Relaxed structures: VO2

Shear strain was applied to VO2 between [001] and [100]. The strain is the decrease of the right angle between them, in hundredths of a radian. Only the atoms relaxed in the strained cells.

VO2 (P42/mnm), spin-polarized, relaxed in PBEsol+U (our DFT code) (doubtful: the run may have ended in a false, metastable or unconverged electronic or spin state):
{"group": "P4_2/mnm", "cell": {"a": 4.536, "c": 2.867}, "sites": [["O", "4f", 0.1968, 0.1968, 0], ["V", "2b", 0, 0, 0.5]]}

VO2 (P42/mnm), spin-polarized, relaxed in BEEF-vdW (VASP):
{"group": "P4_2/mnm", "cell": {"a": 4.598, "c": 2.86}, "sites": [["O", "4f", 0.1996, 0.1996, 0], ["V", "2b", 0, 0, 0.5]]}

VO2 (P42/mnm), spin-polarized, relaxed in r2SCAN+D3(BJ) (our DFT code):
{"group": "P4_2/mnm", "cell": {"a": 4.528, "c": 2.824}, "sites": [["O", "4f", 0.2001, 0.2001, 0], ["V", "2b", 0, 0, 0.5]]}

VO2 (P42/mnm), +1.5% shear strain between [001] and [100], spin-polarized, relaxed in r2SCAN (our DFT code):
{"group": "P2_1/c", "cell": {"a": 2.83, "b": 4.54, "c": 5.314, "beta": 121.32}, "sites": [["O", "4e", 0.1979, 0.6996, 0.6998], ["V", "2b", 0.5, 0, 0]]}

VO2 (P42/mnm), +1.5% shear strain between [001] and [100], spin-polarized, relaxed in PBEsol (VASP):
{"group": "P2_1/c", "cell": {"a": 2.807, "b": 4.54, "c": 5.302, "beta": 121.1}, "sites": [["O", "4e", 0.1987, 0.701, 0.7011], ["V", "2b", 0.5, 0, 0]]}

VO2 (P42/mnm), +1.5% shear strain between [001] and [100], spin-polarized, relaxed in PBEsol+U (our DFT code) (doubtful: the run may have ended in a false, metastable or unconverged electronic or spin state):
{"group": "P2_1/c", "cell": {"a": 2.867, "b": 4.536, "c": 5.33, "beta": 121.68}, "sites": [["O", "4e", 0.1962, 0.6968, 0.6968], ["V", "2b", 0.5, 0, 0]]}

VO2 (P42/mnm), +1.5% shear strain between [001] and [100], spin-polarized, relaxed in BEEF-vdW (VASP):
{"group": "P2_1/c", "cell": {"a": 2.861, "b": 4.598, "c": 5.378, "beta": 121.27}, "sites": [["O", "4e", 0.1978, 0.6995, 0.6997], ["V", "2b", 0.5, 0, 0]]}

VO2 (P42/mnm), +1.5% shear strain between [001] and [100], spin-polarized, relaxed in r2SCAN+D3(BJ) (our DFT code):
{"group": "P2_1/c", "cell": {"a": 2.824, "b": 4.528, "c": 5.3, "beta": 121.33}, "sites": [["O", "4e", 0.1983, 0.7, 0.7002], ["V", "2b", 0.5, 0, 0]]}

VO2 (P42/mnm), +1.5% shear strain between [001] and [100], spin-polarized, relaxed in HSE06 (our DFT code) (doubtful: the cells may be in different spin or electronic states, so their differences needn't come from the stated change):
{"group": "P2_1/c", "cell": {"a": 2.848, "b": 4.526, "c": 5.311, "beta": 121.56}, "sites": [["O", "4e", 0.1989, 0.7014, 0.7014], ["V", "2b", 0.5, 0, 0]]}

VO2 (P42/mnm), +3% shear strain between [001] and [100], spin-polarized, relaxed in r2SCAN (our DFT code):
{"group": "P2_1/c", "cell": {"a": 2.83, "b": 4.54, "c": 5.278, "beta": 120.69}, "sites": [["O", "4e", 0.1963, 0.6994, 0.6999], ["V", "2b", 0.5, 0, 0]]}

VO2 (P42/mnm), +3% shear strain between [001] and [100], spin-polarized, relaxed in PBEsol (VASP):
{"group": "P2_1/c", "cell": {"a": 2.807, "b": 4.54, "c": 5.266, "beta": 120.47}, "sites": [["O", "4e", 0.1963, 0.7009, 0.7013], ["V", "2b", 0.5, 0, 0]]}

VO2 (P42/mnm), +3% shear strain between [001] and [100], spin-polarized, relaxed in PBEsol+U (our DFT code) (doubtful: the cells may be in different spin or electronic states, so their differences needn't come from the stated change):
{"group": "P2_1/c", "cell": {"a": 2.867, "b": 4.536, "c": 5.294, "beta": 121.06}, "sites": [["O", "4e", 0.1961, 0.7027, 0.7016], ["V", "2b", 0.5, 0, 0]]}

VO2 (P42/mnm), +3% shear strain between [001] and [100], spin-polarized, relaxed in BEEF-vdW (VASP):
{"group": "P2_1/c", "cell": {"a": 2.861, "b": 4.598, "c": 5.342, "beta": 120.64}, "sites": [["O", "4e", 0.1962, 0.6993, 0.6998], ["V", "2b", 0.5, 0, 0]]}

VO2 (P42/mnm), +3% shear strain between [001] and [100], spin-polarized, relaxed in r2SCAN+D3(BJ) (our DFT code):
{"group": "P2_1/c", "cell": {"a": 2.824, "b": 4.528, "c": 5.264, "beta": 120.71}, "sites": [["O", "4e", 0.1966, 0.6998, 0.7003], ["V", "2b", 0.5, 0, 0]]}

VO2 (P42/mnm), +3% shear strain between [001] and [100], spin-polarized, relaxed in HSE06 (our DFT code) (doubtful: the cells may be in different spin or electronic states, so their differences needn't come from the stated change):
{"group": "P2_1/c", "cell": {"a": 2.848, "b": 4.526, "c": 5.275, "beta": 120.95}, "sites": [["O", "4e", 0.1963, 0.7016, 0.7012], ["V", "2b", 0.5, 0, 0]]}

VO2 (P42/mnm), +4.5% shear strain between [001] and [100], spin-polarized, relaxed in r2SCAN (our DFT code):
{"group": "P2_1/c", "cell": {"a": 2.831, "b": 4.54, "c": 5.242, "beta": 120.07}, "sites": [["O", "4e", 0.1947, 0.6991, 0.7], ["V", "2b", 0.5, 0, 0]]}

VO2 (P42/mnm), +4.5% shear strain between [001] and [100], spin-polarized, relaxed in PBEsol (VASP):
{"group": "P2_1/c", "cell": {"a": 2.807, "b": 4.54, "c": 5.23, "beta": 119.85}, "sites": [["O", "4e", 0.1942, 0.7006, 0.7016], ["V", "2b", 0.5, 0, 0]]}

VO2 (P42/mnm), +4.5% shear strain between [001] and [100], spin-polarized, relaxed in PBEsol+U (our DFT code) (doubtful: the cells may be in different spin or electronic states, so their differences needn't come from the stated change):
{"group": "P2_1/c", "cell": {"a": 2.867, "b": 4.536, "c": 5.257, "beta": 120.44}, "sites": [["O", "4e", 0.1928, 0.7034, 0.7007], ["V", "2b", 0.5, 0, 0]]}

VO2 (P42/mnm), +4.5% shear strain between [001] and [100], spin-polarized, relaxed in BEEF-vdW (VASP):
{"group": "P2_1/c", "cell": {"a": 2.861, "b": 4.598, "c": 5.306, "beta": 120.02}, "sites": [["O", "4e", 0.1946, 0.699, 0.7001], ["V", "2b", 0.5, 0, 0]]}

VO2 (P42/mnm), +4.5% shear strain between [001] and [100], spin-polarized, relaxed in r2SCAN+D3(BJ) (our DFT code):
{"group": "P2_1/c", "cell": {"a": 2.825, "b": 4.528, "c": 5.229, "beta": 120.08}, "sites": [["O", "4e", 0.1949, 0.6994, 0.7005], ["V", "2b", 0.5, 0, 0]]}

VO2 (P42/mnm), +4.5% shear strain between [001] and [100], spin-polarized, relaxed in HSE06 (our DFT code) (doubtful: the cells may be in different spin or electronic states, so their differences needn't come from the stated change):
{"group": "P2_1/c", "cell": {"a": 2.849, "b": 4.526, "c": 5.239, "beta": 120.32}, "sites": [["O", "4e", 0.1936, 0.702, 0.7009], ["V", "2b", 0.5, 0, 0]]}
